Relaxed structures: WMoAs2I2

In WMoAs2I2, every As atom was replaced by P, Sb or Bi. Each began in the structure of WMoAs2I2, and the atoms and the lattice relaxed within its symmetry.

WMoP2I2 (P-6m2), unstable to distortion according to a learned potential, relaxed in rev-vdW-DF2 (VASP):
{"group": "P-6m2", "cell": {"a": 3.399, "c": 12.387}, "sites": [["I", "2i", "2/3", "1/3", 0.3384], ["Mo", "1b", 0, 0, 0.5], ["P", "2g", 0, 0, 0.1184], ["W", "1e", "2/3", "1/3", 0]]}

WMoP2I2 (P-6m2), held on the lattice of WMoAs2I2, relaxed in rev-vdW-DF2 (VASP):
{"group": "P-6m2", "cell": {"a": 3.413, "c": 12.904}, "sites": [["I", "2i", "2/3", "1/3", 0.3431], ["Mo", "1b", 0, 0, 0.5], ["P", "2g", 0, 0, 0.1134], ["W", "1e", "2/3", "1/3", 0]]}
